Relaxed structures: Na2TiF6

In Na2TiF6, one F atom in 18 was replaced by O or S. All runs used one cell of 27 atoms, in which the atoms and the lattice relaxed.

Na2TiF6 (P-31m), relaxed in B3LYP:
{"group": "P-31m", "cell": {"a": 5.415, "c": 4.673}, "sites": [["F", "6k", 0, 0.285, 0.2691], ["Na", "2c", "1/3", "2/3", 0], ["Ti", "1b", 0, 0, 0.5]]}

O substituting for F in Na2TiF6 (P-31m), 1 in 18, spin-polarized, relaxed in HSE06:
27
Lattice="-2.7328 4.6845 4.6728 -2.7328 -4.6845 4.6728 5.4162 0 4.6439" pbc="T T T"
Ti -0.056 0 2.347
F -1.979 -3.364 3.436
F 0.767 -1.317 3.398
F -1.584 0 3.45
F 3.854 0 3.352
F 0.767 1.317 3.398
F -1.979 3.364 3.436
Na -2.729 -1.567 4.711
Na -2.729 1.567 4.711
F -0.764 -1.329 5.923
F 1.536 0 5.92
F -0.764 1.329 5.923
Ti 0.002 0 6.994
F 0.761 -1.329 8.074
F -1.543 0 8.055
F 0.761 1.329 8.074
Na -0.033 -3.123 9.313
Na -2.72 -1.58 9.297
Na -2.72 1.58 9.297
Na -0.033 3.123 9.313
O -3.955 0 10.549
F 1.864 -3.359 10.582
F -0.796 -1.333 10.579
F 1.503 0 10.612
F -0.796 1.333 10.579
F 1.864 3.359 10.582
Ti -0.049 0 11.656

O substituting for F in Na2TiF6 (P-31m), 1 in 18, spin-polarized, relaxed in PBEsol:
27
Lattice="-2.7321 4.6853 4.6316 -2.7321 -4.6853 4.6316 5.4215 0 4.607" pbc="T T T"
Ti -0.054 0 2.319
F 3.849 0 3.331
F -1.975 -3.363 3.422
F 0.779 -1.322 3.371
F -1.591 0 3.429
F 0.779 1.322 3.371
F -1.975 3.363 3.422
Na -2.725 -1.566 4.67
Na -2.725 1.566 4.67
F -0.761 -1.336 5.865
F 1.546 0 5.859
F -0.761 1.336 5.865
Ti 0.009 0 6.934
F 0.771 -1.334 8.013
F -1.543 0 7.995
F 0.771 1.334 8.013
Na -0.029 -3.124 9.228
Na -2.718 -1.577 9.22
Na -2.718 1.577 9.22
Na -0.029 3.124 9.228
O -3.974 0 10.444
F 1.861 -3.351 10.483
F -0.791 -1.34 10.485
F 1.515 0 10.518
F -0.791 1.34 10.485
F 1.861 3.351 10.483
Ti -0.043 0 11.559

O substituting for F in Na2TiF6 (P-31m), 1 in 18, spin-polarized, relaxed in r2SCAN:
27
Lattice="-2.7091 4.6414 4.6331 -2.7091 -4.6414 4.6331 5.3657 0 4.6025" pbc="T T T"
Ti -0.061 0 2.325
F 3.791 0 3.325
F -1.955 -3.318 3.423
F 0.769 -1.321 3.378
F -1.594 0 3.434
F 0.769 1.321 3.378
F -1.955 3.318 3.423
Na -2.704 -1.553 4.678
Na -2.704 1.553 4.678
F -0.762 -1.336 5.862
F 1.545 0 5.857
F -0.762 1.336 5.862
Ti 0.007 0 6.933
F 0.768 -1.334 8.015
F -1.546 0 7.995
F 0.768 1.334 8.015
Na -0.036 -3.095 9.226
Na -2.696 -1.566 9.213
Na -2.696 1.566 9.213
Na -0.036 3.095 9.226
F 1.827 -3.309 10.48
F -0.799 -1.339 10.476
O -3.914 0 10.451
F 1.508 0 10.514
F -0.799 1.339 10.476
F 1.827 3.309 10.48
Ti -0.053 0 11.555

O substituting for F in Na2TiF6 (P-31m), 1 in 18, spin-polarized, relaxed in B3LYP:
27
Lattice="-2.7388 4.6947 4.6916 -2.7388 -4.6947 4.6916 5.4269 0 4.6619" pbc="T T T"
Ti -0.053 0 2.357
F 0.769 -1.325 3.419
F 3.859 0 3.369
F 0.769 1.325 3.419
F -1.978 -3.367 3.451
F -1.593 0 3.465
F -1.978 3.367 3.451
Na -2.735 -1.57 4.725
Na -2.735 1.57 4.725
F -0.771 -1.337 5.943
F 1.541 0 5.94
F -0.771 1.337 5.943
Ti -0.001 0 7.021
F 0.762 -1.337 8.109
F -1.553 0 8.091
F 0.762 1.337 8.109
Na -2.726 -1.584 9.335
Na -2.726 1.584 9.335
Na -0.033 -3.131 9.352
Na -0.033 3.131 9.352
F 1.867 -3.362 10.62
F -0.801 -1.34 10.617
O -3.958 0 10.595
F 1.51 0 10.648
F -0.801 1.34 10.617
F 1.867 3.362 10.62
Ti -0.049 0 11.701

S substituting for F in Na2TiF6 (P-31m), 1 in 18, spin-polarized, relaxed in HSE06:
27
Lattice="-2.9203 4.7587 4.8358 -2.9203 -4.7587 4.8358 5.4106 0 4.5837" pbc="T T T"
Ti -0.343 0 2.526
F 0.556 -1.289 3.556
F -1.832 0 3.649
F 0.556 1.289 3.556
Na -2.903 -1.652 4.975
Na -2.903 1.652 4.975
F 4.382 -1.333 5.995
F 1.429 0 6.041
F 4.382 1.333 5.995
F -0.881 -1.325 6.054
F -0.881 1.325 6.054
Ti -0.104 0 7.106
F 3.278 -3.421 8.11
F -1.689 0 8.147
F 3.278 3.421 8.11
F 0.604 -1.339 8.23
F 0.604 1.339 8.23
Na -2.903 -1.61 9.288
Na -2.903 1.61 9.288
Na -0.296 -3.166 9.424
Na -0.296 3.166 9.424
F -1.064 -1.332 10.729
F -1.064 1.332 10.729
S -4.192 0 10.906
F 1.238 0 10.861
Ti -0.365 0 11.834
F -1.921 0 12.913

S substituting for F in Na2TiF6 (P-31m), 1 in 18, spin-polarized, relaxed in PBEsol:
27
Lattice="-2.916 4.7553 4.7921 -2.916 -4.7553 4.7921 5.3966 0 4.5386" pbc="T T T"
Ti -0.341 0 2.495
F 0.568 -1.29 3.528
F 0.568 1.29 3.528
F -1.831 0 3.629
Na -2.895 -1.65 4.948
Na -2.895 1.65 4.948
F 4.363 -1.344 5.928
F 4.363 1.344 5.928
F -0.865 -1.338 5.985
F 1.447 0 5.973
F -0.865 1.338 5.985
Ti -0.09 0 7.036
F 3.243 -3.421 8.07
F -1.691 0 8.066
F 3.243 3.421 8.07
F 0.614 -1.339 8.168
F 0.614 1.339 8.168
Na -2.906 -1.607 9.192
Na -2.906 1.607 9.192
Na -0.298 -3.168 9.316
Na -0.298 3.168 9.316
F -1.07 -1.34 10.619
F -1.07 1.34 10.619
S -4.194 0 10.797
F 1.236 0 10.778
Ti -0.386 0 11.726
F -1.972 0 12.777

S substituting for F in Na2TiF6 (P-31m), 1 in 18, spin-polarized, relaxed in r2SCAN:
27
Lattice="-2.8887 4.7118 4.787 -2.8887 -4.7118 4.787 5.3602 0 4.5424" pbc="T T T"
Ti -0.364 0 2.5
F -2.108 -3.37 3.509
F 0.553 -1.282 3.536
F 0.553 1.282 3.536
F -2.108 3.37 3.509
F -1.853 0 3.638
Na -2.873 -1.642 4.949
Na -2.873 1.642 4.949
F 4.312 -1.347 5.934
F 4.312 1.347 5.934
F -0.848 -1.335 5.972
F 1.466 0 5.961
F -0.848 1.335 5.972
Ti -0.074 0 7.028
F -1.674 0 8.063
F 0.626 -1.343 8.16
F 0.626 1.343 8.16
Na -2.869 -1.592 9.199
Na -2.869 1.592 9.199
Na -0.293 -3.143 9.305
Na -0.293 3.143 9.305
F -1.052 -1.337 10.608
F -1.052 1.337 10.608
S -4.146 0 10.803
F 1.26 0 10.752
Ti -0.355 0 11.716
F -1.922 0 12.797

S substituting for F in Na2TiF6 (P-31m), 1 in 18, spin-polarized, relaxed in B3LYP:
27
Lattice="-2.927 4.7767 4.8569 -2.927 -4.7767 4.8569 5.4265 0 4.6058" pbc="T T T"
Ti -0.33 0 2.534
F -2.131 -3.432 3.543
F -2.131 3.432 3.543
F 0.566 -1.297 3.582
F 0.566 1.297 3.582
F -1.837 0 3.663
Na -2.915 -1.649 4.977
Na -2.915 1.649 4.977
F 4.402 -1.341 6.018
F 4.402 1.341 6.018
F -0.895 -1.332 6.078
F 1.43 0 6.07
F -0.895 1.332 6.078
Ti -0.114 0 7.138
F -1.707 0 8.188
F 0.598 -1.347 8.27
F 0.598 1.347 8.27
Na -2.906 -1.62 9.327
Na -2.906 1.62 9.327
Na -0.294 -3.179 9.485
Na -0.294 3.179 9.485
F -1.063 -1.339 10.774
F -1.063 1.339 10.774
F 1.25 0 10.902
S -4.186 0 10.959
Ti -0.359 0 11.886
F -1.923 0 12.973
